Relaxed structures from a DFT study of interstitial H in CaF2 (Fm-3m)

They can include metastable forms and reference structures, such as a clean host or a free molecule. Learned potentials proposed many of the starting structures, and made any amorphous part.

A periodic cell (Ca20F40H, charge -1), relaxed in DD-RSH-CAM:
61
Lattice="-2.7192 5.4383 8.1575 8.1575 5.4383 2.7192 -8.1575 5.4383 -2.7192" pbc="T T T"
F -6.803 6.803 -1.373
Ca -0.015 0.031 0.03
Ca -2.719 2.718 -0.002
Ca -5.423 5.407 -0.036
Ca -0.015 5.407 0.03
Ca -2.719 8.156 -0.002
F 1.355 4.073 1.346
F -6.718 6.709 1.268
F -4.075 6.803 1.342
F -4.074 9.512 1.341
F -4.084 4.075 1.355
F -1.374 4.072 1.354
F -1.361 6.799 1.362
F 1.366 6.803 1.366
F -1.361 9.513 1.363
F 1.365 9.511 1.367
Ca -2.752 5.469 2.701
Ca 2.734 5.469 2.683
H -8.153 8.149 2.714
Ca -5.576 8.158 2.711
Ca 0.017 8.156 2.736
Ca -2.753 10.845 2.701
Ca -0.006 2.72 2.852
F -1.448 4.166 3.996
F 1.441 4.166 3.987
F -1.448 12.149 3.996
F -4.068 6.802 4.07
F -1.351 6.806 4.073
F 1.362 6.805 4.084
F 4.073 6.8 4.075
F 6.783 6.802 4.073
F -4.069 9.511 4.071
F -1.351 9.509 4.073
F 1.362 9.508 4.084
F -4.089 12.241 4.082
F -9.597 9.603 4.164
F -6.71 9.604 4.156
Ca 0 5.321 5.436
Ca -2.7 8.156 5.418
Ca 0 10.993 5.435
Ca -2.586 13.596 5.441
Ca 2.699 8.156 5.452
Ca -5.405 10.906 5.45
F -4.073 6.8 6.797
F -1.362 6.804 6.786
F 1.351 6.805 6.797
F -6.783 9.51 6.799
F -4.073 9.513 6.797
F -1.363 9.507 6.787
F 1.351 9.509 6.797
F 4.068 9.511 6.8
F -6.796 12.238 6.79
F -4.082 12.241 6.809
F -1.439 12.148 6.882
F 1.448 12.149 6.875
Ca 0.005 13.596 8.02
Ca -0.017 8.156 8.135
Ca 2.753 10.845 8.17
F 1.362 9.513 9.508
F 4.075 9.511 9.529
F 1.374 12.241 9.518
